Computed properties of Ta2NbVO10 (Pmm2)

The starting structure is that of Ta2O5 (Pmm2), with 1/4 of the Ta replaced by V and 1/4 of the Ta replaced by Nb in one ordered arrangement.

We optimised the atoms and lattice with plane-wave PBEsol, keeping the symmetry. We then ran the hybrid PBE0 on the result. For comparison we relaxed it with the machine-learned potential PET-OMat-S+D3(BJ).

Computing times, on virtual CPUs of a shared Intel Xeon (Granite Rapids) server
Method | k-points | One run
PBEsol | 7×4×4 | 1.9 min on 1 CPU
r2SCAN | 7×4×4 | 77 s on 1 CPU
PBE0 | 4×2×2 | 3.4 min on 2 CPUs
PET-OMat-S+D3(BJ) | n/a | under 1 s on 1 CPU
One run is the wall time to compute the 14-atom cell from scratch, at fixed geometry with those k-points, plus any analysis of its bands, orbitals and charges, which differs between methods.

A machine-learned potential finds that this structure, once disturbed, distorts and gains at least 31 meV per atom.

Property | Method and value
Band gap (eV) | PBEsol gives 0.90, PBE0 gives 2.90
Formation energy (eV/atom) | PBEsol gives −2.607
Volume per atom (Å³) | PBEsol gives 11.94, PET-OMat-S+D3(BJ) gives 12.31
Harmonic-mean electron mass (m_e) | PBEsol gives 0.809
Highest TO phonon at Γ (cm⁻¹) | PBEsol gives 894, PET-OMat-S+D3(BJ) gives 875

In PBEsol the gap is indirect; the valence edge is mainly O p; the conduction edge is mainly V d and Nb d.

At 0 K, PBEsol finds it unstable, with imaginary vibration at the zone centre (down to 524i cm⁻¹).

The crystal is orthorhombic (Pmm2). Its primitive cell in fractional coordinates:
a, b, c = 3.731, 7.307, 6.132 Å; α, β, γ = 90°, 90°, 90°
O 0.5 0.7073 0.0424
O 0.5 0.2927 0.0424
O 0.5 0.5 0.5408
O 0.5 0 0.4175
O 0 0.6921 0.3411
O 0 0.5 0.8378
O 0 0.1647 0.7116
O 0 0.3079 0.3411
O 0 0 0.1103
O 0 0.8353 0.7116
V 0 0.5 0.5129
Nb 0 0 0.4697
Ta 0 0.7429 0.9974
Ta 0 0.2571 0.9974